Relaxed structures: Mg8AuAl2

One point defect at a time was put into Mg8AuAl2: Au vacancy; H interstitial. The perfect cell has 44 atoms. Its lattice was held, and the atoms relaxed.

Mg8AuAl2 (Immm), relaxed in PBEsol:
{"group": "Immm", "cell": {"a": 4.804, "b": 6.539, "c": 14.35}, "sites": [["Al", "4j", 0, 0.5, 0.1828], ["Au", "2b", 0, 0.5, 0.5], ["Mg", "4g", 0, 0.2568, 0], ["Mg", "4i", 0, 0, 0.179], ["Mg", "8l", 0, 0.2343, 0.3589]]}

A neutral Au vacancy in Mg8AuAl2 (Immm), 44-atom cell, relaxed in r2SCAN:
{"group": "Fmmm", "cell": {"a": 9.61, "b": 13.156, "c": 28.582}, "sites": [["Al", "8i", 0, 0, 0.1608], ["Al", "8i", 0, 0, 0.3447], ["Al", "16j", 0.25, 0.25, 0.0899], ["Au", "4a", 0, 0, 0], ["Au", "8f", 0.25, 0.25, 0.25], ["Mg", "16m", 0, 0.1247, 0.2498], ["Mg", "16m", 0, 0.1273, 0.0753], ["Mg", "16m", 0, 0.131, 0.4411], ["Mg", "16m", 0, 0.2404, 0.3423], ["Mg", "16n", 0.2441, 0, 0.4102], ["Mg", "16o", 0.2267, 0.1327, 0], ["Mg", "32p", 0.2462, 0.1188, 0.1789]]}

A neutral Au vacancy in Mg8AuAl2 (Immm), 44-atom cell, relaxed in PBEsol:
{"group": "Fmmm", "cell": {"a": 9.609, "b": 13.079, "c": 28.7}, "sites": [["Al", "8i", 0, 0, 0.1603], ["Al", "8i", 0, 0, 0.3449], ["Al", "16j", 0.25, 0.25, 0.0905], ["Au", "4a", 0, 0, 0], ["Au", "8f", 0.25, 0.25, 0.25], ["Mg", "16m", 0, 0.1238, 0.2499], ["Mg", "16m", 0, 0.1267, 0.0753], ["Mg", "16m", 0, 0.1325, 0.4429], ["Mg", "16m", 0, 0.2401, 0.3426], ["Mg", "16n", 0.2419, 0, 0.4104], ["Mg", "16o", 0.2243, 0.1339, 0], ["Mg", "32p", 0.2464, 0.1179, 0.1794]]}

A neutral H interstitial in Mg8AuAl2 (Immm), 44-atom cell, relaxed in r2SCAN:
45
Lattice="4.8051 6.5782 0 -4.8051 6.5782 0 4.8051 0 14.291" pbc="T T T"
Mg -0.004 1.527 0.048
Au 2.341 6.591 0.008
Mg -0.011 5.01 0.066
Mg -0.022 8.302 0.108
Mg -2.42 4.845 2.005
Mg 2.379 4.826 2.005
Mg -2.464 8.284 2.114
Mg 2.423 8.293 2.107
Al -0.022 3.356 2.616
Mg -0.016 6.602 2.626
Mg 4.775 6.435 2.651
Al -0.02 9.897 2.674
Mg 2.373 3.397 4.613
Al -2.447 6.569 4.583
Al 2.385 6.571 4.578
Mg 2.375 9.977 4.608
Mg 4.775 8.226 4.972
Mg -0.03 5.105 5.175
Mg -0.032 8.233 5.161
Mg 4.77 5.089 5.385
Mg 2.123 1.575 7.111
Mg 2.609 8.142 7.096
Au 4.759 9.873 7.146
Mg 2.247 4.918 7.274
Mg 2.479 11.508 7.26
Au 4.748 3.253 7.39
Mg -0.039 7.209 8.098
Mg 4.761 5.377 9.001
Mg 4.771 8.348 9.415
Mg -0.039 4.688 9.521
Mg 2.995 2.99 9.645
Mg 1.755 9.587 9.604
Al 7.192 6.641 9.707
Al 2.337 6.669 9.694
Mg -0.033 7.036 11.352
Mg 4.784 6.568 11.817
Al 4.784 3.442 11.858
Al 4.794 9.81 11.925
Mg 2.24 4.982 12.074
Mg 7.314 4.952 12.106
Mg 2.423 8.376 12.287
Mg 7.145 8.369 12.315
H 4.43 3.284 13.549
Mg 4.793 11.567 14.235
Au 2.443 6.597 14.283

A neutral H interstitial in Mg8AuAl2 (Immm), 44-atom cell, relaxed in PBEsol:
45
Lattice="4.8045 6.5393 0 -4.8045 6.5393 0 4.8045 0 14.3499" pbc="T T T"
Mg -0.003 4.939 0.046
Au 2.342 6.548 0.005
Mg 0.031 1.549 0.069
Mg -0.023 8.27 0.126
Mg 2.401 4.743 1.949
Mg -2.414 4.795 1.973
Mg -2.454 8.209 2.135
Mg 2.442 8.244 2.098
Al -0.01 3.341 2.626
Mg 0.011 6.534 2.626
Mg 4.773 6.364 2.695
Al -0.006 9.826 2.702
Mg 2.415 3.401 4.62
Al -2.443 6.519 4.591
Al 2.385 6.528 4.573
Mg 2.344 9.934 4.618
Mg 4.781 8.21 4.985
Mg -0.026 5.06 5.195
Mg -0.032 8.167 5.189
Mg 4.767 5.129 5.499
Mg 2.104 1.548 7.138
Mg 2.624 8.057 7.109
Au 4.742 9.82 7.191
Mg 2.231 4.87 7.318
Mg 2.479 11.439 7.29
Au 4.716 3.22 7.418
Mg -0.046 7.153 8.13
Mg 4.749 5.356 9.023
Mg 4.765 8.294 9.447
Mg -0.043 4.658 9.575
Mg 1.747 9.529 9.612
Mg 3.003 2.951 9.699
Al 2.326 6.636 9.738
Al 7.185 6.584 9.769
Mg -0.041 7.013 11.394
Al 4.804 3.451 11.881
Mg 4.829 6.564 11.881
Al 4.82 9.744 11.968
Mg 2.261 4.981 12.117
Mg 7.329 4.911 12.181
Mg 2.416 8.355 12.351
Mg 7.203 8.403 12.466
H 4.134 3.236 13.526
Au 2.472 6.565 14.333
Mg 4.819 11.513 14.285
